Relaxed structures: NbMoS2Se2

In NbMoS2Se2, one Mo atom in 4 was replaced by Sb or W. All runs used one cell of 24 atoms, in which the atoms and the lattice relaxed.

Sb substituting for Mo in NbMoS2Se2 (P3m1), 1 in 4, relaxed in r2SCAN+D3(BJ) (VASP):
{"group": "P3m1", "cell": {"a": 6.798, "c": 12.429}, "sites": [["Mo", "3d", 0.0077, 0.5039, 0.2465], ["Nb", "1c", "2/3", "1/3", 0.745], ["Nb", "3d", 0.1726, 0.3453, 0.743], ["S", "1a", 0, 0, 0.6261], ["S", "1c", "2/3", "1/3", 0.131], ["S", "3d", 0.1773, 0.3547, 0.1243], ["S", "3d", 0.5024, 0.0048, 0.6222], ["Sb", "1a", 0, 0, 0.2433], ["Se", "1a", 0, 0, 0.8767], ["Se", "1c", "2/3", "1/3", 0.3763], ["Se", "3d", 0.1766, 0.3532, 0.3822], ["Se", "3d", 0.5003, 0.0007, 0.8823]]}

W substituting for Mo in NbMoS2Se2 (P3m1), 1 in 4, relaxed in r2SCAN+D3(BJ) (VASP):
{"group": "P3m1", "cell": {"a": 6.626, "c": 12.545}, "sites": [["Mo", "3d", 0.5006, 0.0013, 0.2463], ["Nb", "1c", "2/3", "1/3", 0.7439], ["Nb", "3d", 0.1669, 0.3338, 0.7439], ["S", "1a", 0, 0, 0.6218], ["S", "1c", "2/3", "1/3", 0.1272], ["S", "3d", 0.1661, 0.3322, 0.1273], ["S", "3d", 0.5001, 0.0002, 0.6216], ["Se", "1a", 0, 0, 0.8818], ["Se", "1c", "2/3", "1/3", 0.3794], ["Se", "3d", 0.1664, 0.3329, 0.379], ["Se", "3d", 0.5, 0, 0.882], ["W", "1a", 0, 0, 0.2457]]}

W substituting for Mo in NbMoS2Se2 (P3m1), 1 in 4, relaxed in PBE+D3(BJ) (VASP):
{"group": "P3m1", "cell": {"a": 6.574, "c": 12.276}, "sites": [["Mo", "3d", 0.5005, 0.001, 0.2459], ["Nb", "1c", "2/3", "1/3", 0.7436], ["Nb", "3d", 0.1667, 0.3334, 0.7435], ["S", "1a", 0, 0, 0.6176], ["S", "1c", "2/3", "1/3", 0.1236], ["S", "3d", 0.1664, 0.3328, 0.1235], ["S", "3d", 0.5, 0.0001, 0.6176], ["Se", "1a", 0, 0, 0.886], ["Se", "1c", "2/3", "1/3", 0.3836], ["Se", "3d", 0.1667, 0.3335, 0.3834], ["Se", "3d", 0.5, 0, 0.8861], ["W", "1a", 0, 0, 0.2454]]}
